Relaxed structures: YSi2

The crystal structure of YSi2 was changed from I41/amd to C2/m or fluorite. The composition was held, and the atoms and the lattice relaxed within each structure's symmetry.

YSi2 (I41/amd), relaxed in N12 (VASP):
{"group": "I4_1/amd", "origin": 2, "cell": {"a": 3.888, "c": 14.122}, "sites": [["Si", "8e", 0, 0.25, 0.7925], ["Y", "4b", 0, 0.25, 0.375]]}

YSi2 (I41/amd), relaxed in r2SCAN+SOC (our DFT code):
{"group": "I4_1/amd", "origin": 2, "cell": {"a": 3.974, "c": 14.574}, "sites": [["Si", "8e", 0, 0.25, 0.7928], ["Y", "4b", 0, 0.25, 0.375]]}

YSi2 (I41/amd), relaxed in HSE06 (our DFT code):
{"group": "I4_1/amd", "origin": 2, "cell": {"a": 3.91, "c": 14.989}, "sites": [["Si", "8e", 0, 0.25, 0.7936], ["Y", "4b", 0, 0.25, 0.375]]}

YSi2 (I41/amd), relaxed in HISS (our DFT code):
{"group": "I4_1/amd", "origin": 2, "cell": {"a": 3.903, "c": 14.9}, "sites": [["Si", "8e", 0, 0.25, 0.7933], ["Y", "4b", 0, 0.25, 0.375]]}

YSi2 (C2/m), relaxed in r2SCAN (our DFT code):
{"group": "C2/m", "cell": {"a": 10.411, "b": 3.865, "c": 6.065, "beta": 103.16}, "sites": [["Si", "4i", 0.0534, 0.5, 0.8483], ["Si", "4i", 0.0977, 0, 0.6543], ["Y", "4i", 0.1741, 0, 0.2158]]}

YSi2 (C2/m), relaxed in PBEsol (our DFT code):
{"group": "C2/m", "cell": {"a": 10.291, "b": 3.861, "c": 5.973, "beta": 103.99}, "sites": [["Si", "4i", 0.0514, 0.5, 0.845], ["Si", "4i", 0.1009, 0, 0.6545], ["Y", "4i", 0.174, 0, 0.2143]]}

YSi2 (C2/m), relaxed in HSE06 (our DFT code):
{"group": "C2/m", "cell": {"a": 10.385, "b": 3.854, "c": 6.038, "beta": 103.31}, "sites": [["Si", "4i", 0.0527, 0.5, 0.8467], ["Si", "4i", 0.0981, 0, 0.6535], ["Y", "4i", 0.1743, 0, 0.215]]}

YSi2 (C2/m), relaxed in LDA (CP2K):
{"group": "C2/m", "cell": {"a": 10.208, "b": 3.819, "c": 5.929, "beta": 103.92}, "sites": [["Si", "4i", 0.052, 0.5, 0.8463], ["Si", "4i", 0.1009, 0, 0.654], ["Y", "4i", 0.1743, 0, 0.215]]}

YSi2 (Fm-3m), unstable to distortion according to a learned potential, relaxed in r2SCAN (our DFT code):
{"group": "Fm-3m", "cell": {"a": 6.603}, "sites": [["Si", "8c", 0.25, 0.25, 0.25], ["Y", "4a", 0, 0, 0]]}

YSi2 (Fm-3m), unstable to distortion according to a learned potential, relaxed in PBEsol (our DFT code):
{"group": "Fm-3m", "cell": {"a": 6.511}, "sites": [["Si", "8c", 0.25, 0.25, 0.25], ["Y", "4a", 0, 0, 0]]}

YSi2 (Fm-3m), unstable to distortion according to a learned potential, relaxed in N12 (VASP):
{"group": "Fm-3m", "cell": {"a": 6.386}, "sites": [["Si", "8c", 0.25, 0.25, 0.25], ["Y", "4a", 0, 0, 0]]}

YSi2 (Fm-3m), unstable to distortion according to a learned potential, relaxed in r2SCAN+SOC (our DFT code):
{"group": "Fm-3m", "cell": {"a": 6.603}, "sites": [["Si", "8c", 0.25, 0.25, 0.25], ["Y", "4a", 0, 0, 0]]}

YSi2 (Fm-3m), unstable to distortion according to a learned potential, relaxed in HSE06 (our DFT code):
{"group": "Fm-3m", "cell": {"a": 6.571}, "sites": [["Si", "8c", 0.25, 0.25, 0.25], ["Y", "4a", 0, 0, 0]]}

YSi2 (Fm-3m), unstable to distortion according to a learned potential, relaxed in HISS (our DFT code):
{"group": "Fm-3m", "cell": {"a": 6.565}, "sites": [["Si", "8c", 0.25, 0.25, 0.25], ["Y", "4a", 0, 0, 0]]}

YSi2 (Fm-3m), unstable to distortion according to a learned potential, relaxed in LDA (CP2K):
{"group": "Fm-3m", "cell": {"a": 6.457}, "sites": [["Si", "8c", 0.25, 0.25, 0.25], ["Y", "4a", 0, 0, 0]]}
